Relaxed structures: Sc2O3

In Sc2O3, one O atom in 18 (4-fold site) was replaced by N, F or Cl. All runs used one cell of 30 atoms, in which the atoms and the lattice relaxed.

N substituting for O (4-fold site) in Sc2O3 (C2/m), 1 in 18, spin-polarized, relaxed in r2SCAN:
30
Lattice="-1.6651 3.1599 6.5799 -5.9228 4.7425 0.3485 -5.9109 -4.7273 0.3469" pbc="T T T"
O -3.688 -1.566 1.149
O -3.688 1.585 1.164
Sc -1.954 -0.012 1.282
O -9.601 0.012 1.497
Sc -7.865 -1.564 1.634
Sc -7.839 1.585 1.581
O -6.631 -3.151 1.691
O -6.613 -0.001 1.669
O -6.622 3.177 1.701
Sc -4.725 0.005 2.391
Sc -4.727 3.172 2.398
Sc -10.666 1.596 2.677
O -2.674 0.017 3.245
O -8.584 -1.577 3.601
N -8.485 1.582 3.627
O -4.933 1.586 3.677
O -4.889 4.777 3.678
O -10.819 3.141 4.018
Sc -2.864 1.582 4.537
Sc -8.77 3.194 4.934
Sc -8.76 -0.018 4.95
O -6.859 3.179 5.546
O -6.856 -0.002 5.582
O -6.886 6.318 5.562
Sc -5.648 1.593 5.65
Sc -5.639 4.76 5.661
O -3.929 3.146 5.781
Sc -11.559 3.157 5.997
O -9.854 1.592 6.147
O -9.853 4.761 6.102

N substituting for O (4-fold site) in Sc2O3 (C2/m), 1 in 18, spin-polarized, relaxed in PBEsol:
30
Lattice="-1.6686 3.1417 6.5348 -5.9002 4.7131 0.3561 -5.8998 -4.7127 0.3565" pbc="T T T"
O -3.673 -1.563 1.149
O -3.668 1.57 1.165
Sc -1.948 -0.009 1.279
O -9.571 -0.007 1.504
Sc -7.844 -1.563 1.641
Sc -7.82 1.575 1.597
O -6.615 -3.144 1.684
O -6.598 -0.008 1.672
O -6.601 3.154 1.692
Sc -4.708 -0.003 2.373
Sc -4.709 3.146 2.378
Sc -10.624 1.569 2.672
O -2.672 0.013 3.233
O -8.57 -1.581 3.596
N -8.486 1.568 3.619
O -4.92 1.572 3.653
O -4.881 4.744 3.654
O -10.784 3.11 4.003
Sc -2.865 1.572 4.52
Sc -8.751 -0.023 4.932
Sc -8.749 3.165 4.92
O -6.846 3.155 5.53
O -6.867 6.281 5.538
O -6.848 -0.01 5.551
Sc -5.638 1.574 5.614
Sc -5.625 4.727 5.629
O -3.934 3.127 5.743
Sc -11.529 3.125 5.973
O -9.843 1.57 6.12
O -9.841 4.727 6.077

F substituting for O (4-fold site) in Sc2O3 (C2/m), 1 in 18, spin-polarized, relaxed in r2SCAN:
30
Lattice="-1.6646 3.1491 6.5809 -5.9248 4.7229 0.3492 -5.9195 -4.7159 0.3465" pbc="T T T"
O -3.642 -1.619 1.169
O -3.68 1.576 1.162
Sc -1.965 -0.015 1.289
O -9.57 0.054 1.509
Sc -7.857 1.58 1.52
Sc -7.891 -1.555 1.623
O -6.639 -3.142 1.657
O -6.622 0.012 1.689
O -6.631 3.144 1.744
Sc -4.723 0.002 2.383
Sc -4.721 3.159 2.39
Sc -10.714 1.577 2.652
O -8.588 -1.54 3.59
F -8.491 1.57 3.596
O -8.593 4.708 3.588
O -4.915 1.575 3.692
O -4.874 4.766 3.687
O -10.8 3.113 4.025
Sc -2.86 1.583 4.523
Sc -8.82 -0.069 5.031
Sc -8.813 3.214 4.995
O -6.886 0.015 5.55
O -6.896 3.139 5.549
O -6.914 6.3 5.597
Sc -5.634 1.587 5.651
Sc -5.652 4.735 5.66
O -3.927 3.138 5.781
Sc -11.576 3.14 5.986
O -9.844 1.588 6.116
O -9.82 4.729 6.096

F substituting for O (4-fold site) in Sc2O3 (C2/m), 1 in 18, spin-polarized, relaxed in PBEsol:
30
Lattice="-1.6771 3.1308 6.5322 -5.912 4.6965 0.3605 -5.9102 -4.6944 0.3603" pbc="T T T"
O -3.63 -1.614 1.172
O -3.665 1.563 1.163
Sc -1.966 -0.012 1.29
O -9.546 0.048 1.523
Sc -7.846 1.572 1.535
O -6.632 -3.127 1.647
Sc -7.882 -1.547 1.635
O -6.612 0.01 1.681
O -6.621 3.128 1.744
Sc -4.714 -0.002 2.365
Sc -4.711 3.14 2.369
Sc -10.695 1.563 2.643
O -8.581 -1.534 3.594
F -8.478 1.557 3.602
O -8.585 4.679 3.591
O -4.911 1.564 3.665
O -4.869 4.741 3.66
O -10.786 3.09 4.012
Sc -2.87 1.574 4.505
Sc -8.82 -0.073 5.031
Sc -8.812 3.195 4.993
O -6.886 0.009 5.526
O -6.895 3.116 5.524
Sc -5.633 1.571 5.615
Sc -5.653 4.703 5.621
O -6.913 6.26 5.577
O -3.943 3.121 5.743
Sc -11.567 3.113 5.963
O -9.851 1.577 6.091
O -9.826 4.702 6.071

Cl substituting for O (4-fold site) in Sc2O3 (C2/m), 1 in 18, relaxed in r2SCAN:
30
Lattice="-1.668 3.1646 6.751 -5.8886 4.7418 0.3699 -5.8838 -4.7354 0.363" pbc="T T T"
O -3.621 -1.634 1.177
O -3.675 1.59 1.218
Sc -1.974 -0.015 1.334
Sc -7.749 1.622 1.343
O -9.51 0.043 1.54
O -6.564 0.009 1.626
O -6.622 -3.15 1.745
Sc -7.863 -1.54 1.69
O -6.554 3.197 1.687
Sc -4.713 0 2.467
Sc -4.701 3.191 2.504
Sc -10.639 1.575 2.737
O -2.674 -0.019 3.303
O -8.549 -1.542 3.705
Cl -7.991 1.532 3.724
O -4.929 1.59 3.782
O -4.849 4.793 3.809
O -10.75 3.113 4.138
Sc -2.883 1.586 4.567
Sc -8.805 3.276 5.19
Sc -8.811 -0.141 5.301
O -6.919 6.315 5.717
Sc -5.667 1.607 5.81
O -6.883 3.207 5.796
O -6.874 -0.032 5.856
Sc -5.645 4.777 5.86
O -3.965 3.11 5.963
Sc -11.546 3.122 6.17
O -9.843 4.798 6.169
O -9.838 1.584 6.331

Cl substituting for O (4-fold site) in Sc2O3 (C2/m), 1 in 18, relaxed in PBEsol:
30
Lattice="-1.6681 3.1472 6.7061 -5.8689 4.7164 0.372 -5.8628 -4.7085 0.3655" pbc="T T T"
O -3.603 -1.626 1.175
O -3.653 1.581 1.215
Sc -1.97 -0.012 1.327
Sc -7.727 1.615 1.339
O -9.472 0.046 1.54
O -6.543 0.012 1.615
O -6.596 -3.131 1.732
Sc -7.836 -1.531 1.685
O -6.534 3.181 1.683
Sc -4.695 -0.001 2.45
Sc -4.682 3.175 2.485
Sc -10.595 1.568 2.721
O -2.669 -0.021 3.288
O -8.52 -1.529 3.69
Cl -7.955 1.523 3.711
O -4.916 1.582 3.755
O -4.83 4.77 3.785
O -10.713 3.094 4.114
Sc -2.881 1.578 4.542
Sc -8.785 3.254 5.169
Sc -8.789 -0.136 5.278
O -6.905 6.279 5.694
O -6.856 -0.03 5.825
Sc -5.652 1.599 5.77
O -6.868 3.19 5.765
Sc -5.629 4.751 5.823
O -3.965 3.091 5.923
Sc -11.511 3.106 6.136
O -9.828 4.773 6.127
O -9.817 1.577 6.292
